Monoclinic In3BAsSb3 from first principles

In3BAsSb3 was built from In3GaPSb3 (Pm; itself made from InSb by substitution) by replacing P by As, then replacing Ga by B.

r2SCAN: meta-GGA DFT (our DFT code), gave the structure
PBEsol: plane-wave DFT (our DFT code), relaxed for itself
MACE-MPA-0: machine-learned potential, relaxed for itself

Computing times, on virtual CPUs of a shared AMD EPYC server
Method | k-points | One run
r2SCAN (our DFT code) | 4×6×4 | 91 s on 1 CPU
PBEsol (our DFT code) | 4×6×4 | 64 s on 1 CPU
r2SCAN+D3(BJ)-ATM (our DFT code) | 4×6×4 | 52 s on 1 CPU
HSE06 (VASP) | 2×4×2 | not given
MACE-MPA-0 | n/a | under 1 s on 1 CPU
One run is the wall time to compute the 8-atom cell from scratch, at fixed geometry with those k-points, plus any analysis of its bands, orbitals and charges, which differs between methods. Semilocal runs correct the energies, forces and stresses of HSE06 (VASP) for a coarse k-mesh, and a single run's time leaves them out.

The hardness isn't simulated, but is estimated as 0.151 times the shear modulus, by Teter's empirical rule. In tests on known covalent crystals, that was typically within 20% of the measured hardness, and at times 50% off. It leaves out the hardening of real samples by alloying, dopants and other defects.

The crystal is monoclinic, Pm (No. 6), with a = 7.541 Å, b = 4.318 Å, c = 7.590 Å, β = 110.2°. Its sites are As 1a (0.326, 0, 0.106); B 1a (0.019, 0, 0.005); In 1b (0.996, 1/2, 0.496), 1b (0.489, 1/2, 0.012), 1a (0.498, 0, 0.480); Sb 1b (0.378, 1/2, 0.627), 1a (0.894, 0, 0.673), 1b (0.901, 1/2, 0.101).

Method | Formation energy (eV/atom) | Volume per atom (Å³) | Bulk modulus (GPa) | Vickers hardness estimate (GPa)
r2SCAN | 0.071 | 29.00 | n/a | n/a
PBEsol | 0.198 | 28.39 | 51 | 3.0
MACE-MPA-0 | 0.126 | 29.71 | 46 | 2.2

It has no band gap in r2SCAN. The hybrid SCAN0 in the program VASP has no result, as it ends with partly filled bands, in which exact exchange at long range can trap a run.

At 0 K, r2SCAN finds no imaginary vibration at the zone centre. In r2SCAN it is unstable against its elements.